Relaxed structures: Ba2LaO3

In Ba2LaO3, a fraction x of the Ba atoms was replaced by Sr. Every composition used one cell of 12 atoms with 4 of these sites, and the atoms and the lattice relaxed.

Ba2LaO3 (C2/m), relaxed in r2SCAN (VASP):
{"group": "C2/m", "cell": {"a": 6.558, "b": 11.581, "c": 3.768, "beta": 125.02}, "sites": [["Ba", "4g", 0, 0.1681, 0], ["La", "2b", 0, 0.5, 0], ["O", "2c", 0, 0, 0.5], ["O", "4h", 0, 0.3602, 0.5]]}

Ba2LaO3 (C2/m), relaxed in PBEsol (VASP):
{"group": "C2/m", "cell": {"a": 6.49, "b": 11.464, "c": 3.734, "beta": 125.08}, "sites": [["Ba", "4g", 0, 0.1683, 0], ["La", "2b", 0, 0.5, 0], ["O", "2c", 0, 0, 0.5], ["O", "4h", 0, 0.3601, 0.5]]}

Ba3SrLa2O6 (C2), relaxed in PBEsol (VASP):
{"group": "C2", "cell": {"a": 6.452, "b": 11.267, "c": 6.441, "beta": 109.57}, "sites": [["Ba", "2a", 0, 0.17, 0], ["Ba", "2a", 0, 0.8318, 0], ["Ba", "2b", 0, 0.3314, 0.5], ["La", "2a", 0, 0.4994, 0], ["La", "2b", 0, 0.0003, 0.5], ["O", "4c", 0.2365, 0.642, 0.2545], ["O", "4c", 0.2375, 0.8522, 0.7383], ["O", "4c", 0.2426, 0.5066, 0.7429], ["Sr", "2b", 0, 0.6655, 0.5]]}

BaSrLaO3 (C2/c), relaxed in PBEsol (VASP):
{"group": "C2/c", "cell": {"a": 6.415, "b": 11.099, "c": 6.358, "beta": 109.26}, "sites": [["Ba", "4e", 0, 0.4204, 0.75], ["La", "4e", 0, 0.251, 0.25], ["O", "4c", 0.25, 0.25, 0], ["O", "8f", 0.2251, 0.1004, 0.4942], ["Sr", "4e", 0, 0.0834, 0.75]]}

Sr2LaO3 (C2/m), relaxed in r2SCAN (VASP):
{"group": "C2/m", "cell": {"a": 6.298, "b": 10.955, "c": 3.641, "beta": 125.28}, "sites": [["La", "2b", 0, 0.5, 0], ["O", "2c", 0, 0, 0.5], ["O", "4h", 0, 0.3393, 0.5], ["Sr", "4g", 0, 0.1678, 0]]}

Sr2LaO3 (C2/m), relaxed in PBEsol (VASP):
{"group": "C2/m", "cell": {"a": 6.248, "b": 10.858, "c": 3.615, "beta": 125.3}, "sites": [["La", "2b", 0, 0.5, 0], ["O", "2c", 0, 0, 0.5], ["O", "4h", 0, 0.3403, 0.5], ["Sr", "4g", 0, 0.1678, 0]]}
